Crystal record: MgSnAs2 (R3m)

The starting structure is that of InP (F-43m), with In replaced by equal parts of Mg and Sn and P replaced by As in one ordered arrangement.

The geometry is from PBE (GPAW, 550 eV cutoff) under symmetry constraints. Values from the machine-learned potential SevenNet-l3i5 follow a separate relaxation.

Computing times, on virtual CPUs of a shared server
Method | k-points | One run
PBE (GPAW) | 9×9×9 | 3.7 min on 2 CPUs
SevenNet-l3i5 | n/a | under 1 s on 1 CPU
One run is the wall time to compute the 4-atom cell from scratch, at fixed geometry with those k-points, plus any analysis of its bands, orbitals and charges, which differs between methods.

The density of states is a broadened average over interpolated bands, and can be 20% or more from the value at the Fermi level itself. The orbitals' densities at the program's own Fermi level add up to more than the PBE density of states. Two such values in three are over 10% too low, and some by half.

The crystal is trigonal (R3m). Its primitive cell in JSON:
{"lattice_angstrom": [[2.1683, -3.7556, 0.0], [-2.1683, -3.7556, 0.0], [0.0, 2.5037, -7.0184]], "species": ["Mg", "As", "As", "Sn"], "fractional": [[0.99, 0.99, 0.9701], [0.121, 0.121, 0.363], [0.6305, 0.6305, 0.8914], [0.5085, 0.5085, 0.5255]]}

Property | PBE | SevenNet-l3i5
Formation energy (eV/atom) | −0.263 | −0.277
Volume per atom (Å³) | 28.58 | 28.55
Bulk modulus (GPa) | n/a | 43
Density of states at E_F (states/eV per atom) | 0.08 | n/a
Shear modulus (GPa) | n/a | 13
Highest phonon at Γ (cm⁻¹) | n/a | 272

It has no band gap in PBE, and the states at the Fermi level are mainly As p.

At 0 K, local-orbital RPBE in the program SIESTA finds no imaginary vibration at the zone centre.